Computed properties of Nb2TiZr2N5 (R3m)

Nb2TiZr2N5 was derived from Cr2TiZr2N5 (R3m; itself made from ZrN by substitution) by replacing Cr by Nb.

Method
Structure relaxed by r2SCAN in the program VASP. Relaxed separately: PBEsol (Quantum ESPRESSO) and the machine-learned potential MACE-MPA-0.

Computing times, on virtual CPUs of a shared Intel Xeon server
Method | k-points | One run
r2SCAN (VASP) | 12×12×12 | not given
PBEsol (Quantum ESPRESSO) | 12×12×12 | 11 min on 16 CPUs
SCAN+rVV10 (VASP) | 12×12×12 | not given
MACE-MPA-0 | n/a | under 1 s on 1 CPU
One run is the wall time to compute the 10-atom cell from scratch, at fixed geometry with those k-points, plus any analysis of its bands, orbitals and charges, which differs between methods.

A machine-learned potential finds that this structure, once disturbed, distorts and gains at least 5 meV per atom. The density of states is a broadened average over interpolated bands, and can be 20% or more from the value at the Fermi level itself.

Structure
The crystal is trigonal (R3m). Its primitive cell in fractional coordinates:
a, b, c = 3.146, 3.146, 12.973 Å; α, β, γ = 96.96°, 96.96°, 60°
N 0.9967 0.9967 0.9901
N 0.6023 0.6023 0.8069
N 0.2022 0.2022 0.6065
N 0.7998 0.7998 0.3994
N 0.3995 0.3995 0.1985
Ti 0.2984 0.2984 0.8953
Nb 0.9024 0.9024 0.7071
Nb 0.0996 0.0996 0.2987
Zr 0.5007 0.5007 0.502
Zr 0.6985 0.6985 0.0954

Properties
Property | r2SCAN | PBEsol | MACE-MPA-0
Formation energy (eV/atom) | −1.645 | −1.654 | −1.423
Volume per atom (Å³) | 11.01 | 10.74 | 11.19
Bulk modulus (GPa) | n/a | n/a | 273
Density of states at E_F (states/eV per atom) | 0.37 | 0.38 | n/a

It has no band gap in r2SCAN, and the states at the Fermi level are mainly Nb d, Ti d and Zr d.

Stability
At 0 K, MACE-MPA-0 finds it unstable, with imaginary vibration in a supercell of 40 atoms (down to 75i cm⁻¹).